Relaxed structures: TiW2Al

In TiW2Al, every W atom was replaced by Nb, Mo or Ta. Each began in the structure of TiW2Al, and the atoms and the lattice relaxed within its symmetry.

TiW2Al (P4/mmm), relaxed in PBEsol (our DFT code):
{"group": "P4/mmm", "cell": {"a": 3.303, "c": 5.658}, "sites": [["Al", "1a", 0, 0, 0], ["Ti", "1b", 0, 0, 0.5], ["W", "2h", 0.5, 0.5, 0.2292]]}

TiW2Al (P4/mmm), relaxed in PBE (GPAW):
{"group": "P4/mmm", "cell": {"a": 3.335, "c": 5.723}, "sites": [["Al", "1a", 0, 0, 0], ["Ti", "1b", 0, 0, 0.5], ["W", "2h", 0.5, 0.5, 0.2276]]}

TiW2Al (P4/mmm), relaxed in r2SCAN (our DFT code):
{"group": "P4/mmm", "cell": {"a": 3.32, "c": 5.697}, "sites": [["Al", "1a", 0, 0, 0], ["Ti", "1b", 0, 0, 0.5], ["W", "2h", 0.5, 0.5, 0.2254]]}

TiW2Al (P4/mmm), relaxed in AM05 (SIESTA):
{"group": "P4/mmm", "cell": {"a": 3.299, "c": 5.675}, "sites": [["Al", "1a", 0, 0, 0], ["Ti", "1b", 0, 0, 0.5], ["W", "2h", 0.5, 0.5, 0.2289]]}

TiNb2Al (P4/mmm), relaxed in PBE (GPAW):
{"group": "P4/mmm", "cell": {"a": 3.412, "c": 5.893}, "sites": [["Al", "1a", 0, 0, 0], ["Nb", "2h", 0.5, 0.5, 0.2469], ["Ti", "1b", 0, 0, 0.5]]}

TiNb2Al (P4/mmm), relaxed in r2SCAN (our DFT code):
{"group": "P4/mmm", "cell": {"a": 3.405, "c": 5.877}, "sites": [["Al", "1a", 0, 0, 0], ["Nb", "2h", 0.5, 0.5, 0.2476], ["Ti", "1b", 0, 0, 0.5]]}

TiNb2Al (P4/mmm), relaxed in AM05 (SIESTA):
{"group": "P4/mmm", "cell": {"a": 3.373, "c": 5.854}, "sites": [["Al", "1a", 0, 0, 0], ["Nb", "2h", 0.5, 0.5, 0.2482], ["Ti", "1b", 0, 0, 0.5]]}

TiMo2Al (P4/mmm), relaxed in PBE (GPAW):
{"group": "P4/mmm", "cell": {"a": 3.344, "c": 5.675}, "sites": [["Al", "1a", 0, 0, 0], ["Mo", "2h", 0.5, 0.5, 0.223], ["Ti", "1b", 0, 0, 0.5]]}

TiMo2Al (P4/mmm), relaxed in r2SCAN (our DFT code):
{"group": "P4/mmm", "cell": {"a": 3.335, "c": 5.654}, "sites": [["Al", "1a", 0, 0, 0], ["Mo", "2h", 0.5, 0.5, 0.2197], ["Ti", "1b", 0, 0, 0.5]]}

TiMo2Al (P4/mmm), relaxed in AM05 (SIESTA):
{"group": "P4/mmm", "cell": {"a": 3.306, "c": 5.623}, "sites": [["Al", "1a", 0, 0, 0], ["Mo", "2h", 0.5, 0.5, 0.2249], ["Ti", "1b", 0, 0, 0.5]]}

TiTa2Al (P4/mmm), relaxed in PBE (GPAW):
{"group": "P4/mmm", "cell": {"a": 3.402, "c": 5.94}, "sites": [["Al", "1a", 0, 0, 0], ["Ta", "2h", 0.5, 0.5, 0.2485], ["Ti", "1b", 0, 0, 0.5]]}

TiTa2Al (P4/mmm), relaxed in r2SCAN (our DFT code):
{"group": "P4/mmm", "cell": {"a": 3.382, "c": 5.926}, "sites": [["Al", "1a", 0, 0, 0], ["Ta", "2h", 0.5, 0.5, 0.2489], ["Ti", "1b", 0, 0, 0.5]]}

TiTa2Al (P4/mmm), relaxed in AM05 (SIESTA):
{"group": "P4/mmm", "cell": {"a": 3.361, "c": 5.887}, "sites": [["Al", "1a", 0, 0, 0], ["Ta", "2h", 0.5, 0.5, 0.2494], ["Ti", "1b", 0, 0, 0.5]]}

TiTa2Al (P4/mmm), held on the lattice of TiW2Al, relaxed in PBEsol (our DFT code):
{"group": "P4/mmm", "cell": {"a": 3.303, "c": 5.658}, "sites": [["Al", "1a", 0, 0, 0], ["Ta", "2h", 0.5, 0.5, 0.2487], ["Ti", "1b", 0, 0, 0.5]]}

TiTa2Al (P4/mmm), held on the lattice of TiW2Al, relaxed in PBE (GPAW):
{"group": "P4/mmm", "cell": {"a": 3.335, "c": 5.723}, "sites": [["Al", "1a", 0, 0, 0], ["Ta", "2h", 0.5, 0.5, 0.2476], ["Ti", "1b", 0, 0, 0.5]]}

TiTa2Al (P4/mmm), held on the lattice of TiW2Al, relaxed in r2SCAN (our DFT code):
{"group": "P4/mmm", "cell": {"a": 3.32, "c": 5.698}, "sites": [["Al", "1a", 0, 0, 0], ["Ta", "2h", 0.5, 0.5, 0.2477], ["Ti", "1b", 0, 0, 0.5]]}

TiTa2Al (P4/mmm), held on the lattice of TiW2Al, relaxed in AM05 (SIESTA):
{"group": "P4/mmm", "cell": {"a": 3.299, "c": 5.675}, "sites": [["Al", "1a", 0, 0, 0], ["Ta", "2h", 0.5, 0.5, 0.2481], ["Ti", "1b", 0, 0, 0.5]]}
